Relaxed structures: LiNaPb2Cl6

In LiNaPb2Cl6, a fraction x of the Cl atoms was replaced by Br. Every composition used one cell of 10 atoms with 6 of these sites, and the atoms and the lattice relaxed.

LiNaPb2Cl6 (R3), relaxed in HSE06 (VASP):
{"group": "R3", "cell": {"a": 7.109, "c": 18.72}, "sites": [["Cl", "9b", 0.0061, 0.3879, 0.2664], ["Cl", "9b", 0.0307, 0.7289, 0.0957], ["Li", "3a", 0, 0, 0.9996], ["Na", "3a", 0, 0, 0.4989], ["Pb", "3a", 0, 0, 0.2004], ["Pb", "3a", 0, 0, 0.699]]}

LiNaPb2Cl6 (R3), relaxed in r2SCAN (VASP):
{"group": "R3", "cell": {"a": 7.07, "c": 18.316}, "sites": [["Cl", "9b", 0.0591, 0.3376, 0.0684], ["Cl", "9b", 0.0669, 0.7054, 0.5723], ["Li", "3a", 0, 0, 0.9998], ["Na", "3a", 0, 0, 0.5002], ["Pb", "3a", 0, 0, 0.2977], ["Pb", "3a", 0, 0, 0.7964]]}

LiNaPb2BrCl5 (P1), relaxed in PBEsol (Quantum ESPRESSO):
10
Lattice="3.4544 2.1023 6.1746 -3.5721 2.1092 6.2394 -0.0529 -4.0746 6.1623" pbc="T T T"
Pb -0.034 0.054 5.568
Cl 2.086 0.364 7.439
Cl -1.335 1.782 7.411
Br -0.868 -2.04 7.505
Na -0.089 0.132 9.356
Cl 1.392 -1.786 10.629
Cl -2.489 -0.284 10.6
Cl 0.729 2.359 10.654
Li -0.065 4.116 12.31
Pb -0.214 0.131 14.834

LiNaPb2BrCl5 (P1), relaxed in r2SCAN (VASP):
10
Lattice="3.4747 2.125 6.1748 -3.5905 2.137 6.2366 -0.0477 -4.1019 6.1537" pbc="T T T"
Pb -0.036 0.068 5.533
Cl 2.084 0.404 7.449
Cl -1.356 1.771 7.41
Br -0.836 -2.046 7.505
Na -0.08 0.142 9.329
Cl 1.402 -1.737 10.63
Cl -2.455 -0.295 10.586
Cl 0.688 2.364 10.656
Li -0.057 4.155 12.333
Pb -0.209 0.159 14.82

LiNaPb2Br4Cl2 (P1), relaxed in PBEsol (Quantum ESPRESSO):
10
Lattice="3.6766 2.1166 6.4625 -3.5733 2.1213 6.4028 0.056 -4.1567 6.4067" pbc="T T T"
Pb 0.115 -0.046 5.822
Cl 2.269 0.264 7.705
Br -1.258 1.877 7.681
Br -0.763 -2.108 7.778
Na 0.026 0.077 9.62
Cl -2.377 -0.271 10.907
Br 1.044 2.346 11.026
Br 1.595 -1.81 11.096
Li 0.053 4.109 12.848
Pb 0.119 0.168 15.416

LiNaPb2Br4Cl2 (P1), relaxed in r2SCAN (VASP):
10
Lattice="3.6965 2.1289 6.5013 -3.5987 2.1261 6.4471 0.0466 -4.2146 6.4617" pbc="T T T"
Pb 0.108 -0.053 5.835
Li 3.62 1.954 6.568
Br -1.28 1.855 7.731
Br -0.756 -2.139 7.824
Cl 2.262 0.266 7.779
Na 0.039 0.06 9.658
Cl -2.354 -0.277 10.938
Br 1.009 2.328 11.106
Br 1.583 -1.822 11.176
Pb 0.118 0.139 15.543

LiNaPb2Br5Cl (P1), relaxed in PBEsol (Quantum ESPRESSO):
10
Lattice="3.7233 2.084 6.4965 -3.5932 2.0705 6.4268 0.0536 -4.2466 6.4921" pbc="T T T"
Pb 0.105 -0.089 5.876
Br -0.797 -2.154 7.818
Br 2.35 0.234 7.807
Br -1.276 1.799 7.75
Na -0.023 -0.047 9.757
Cl -2.42 -0.44 11.056
Br 1.08 2.248 11.09
Br 1.601 -1.967 11.164
Li -3.469 -2.123 12.744
Pb 0.14 -0.053 15.536

LiNaPb2Br5Cl (P1), relaxed in r2SCAN (VASP):
10
Lattice="3.7536 2.0973 6.5377 -3.6191 2.0943 6.4623 0.0648 -4.2847 6.5306" pbc="T T T"
Pb 0.112 -0.088 5.89
Br -1.289 1.798 7.804
Br -0.78 -2.167 7.862
Br 2.359 0.242 7.856
Na -0.016 -0.047 9.789
Cl -2.389 -0.451 11.121
Br 1.607 -1.947 11.226
Br 1.057 2.245 11.158
Li -3.468 -2.146 12.849
Pb 0.152 -0.051 15.639

LiNaPb2Br6 (R3), relaxed in PBEsol (Quantum ESPRESSO):
{"group": "R3", "cell": {"a": 7.358, "c": 19.645}, "sites": [["Br", "9b", 0.001, 0.3755, 0.2656], ["Br", "9b", 0.0232, 0.7187, 0.0948], ["Li", "3a", 0, 0, 0.0054], ["Na", "3a", 0, 0, 0.5015], ["Pb", "3a", 0, 0, 0.1998], ["Pb", "3a", 0, 0, 0.6963]]}

LiNaPb2Br6 (R3), relaxed in r2SCAN (VASP):
{"group": "R3", "cell": {"a": 7.421, "c": 19.787}, "sites": [["Br", "9b", 0.0447, 0.3351, 0.0679], ["Br", "9b", 0.0529, 0.6949, 0.5716], ["Li", "3a", 0, 0, 0.9962], ["Na", "3a", 0, 0, 0.4978], ["Pb", "3a", 0, 0, 0.3028], ["Pb", "3a", 0, 0, 0.8007]]}
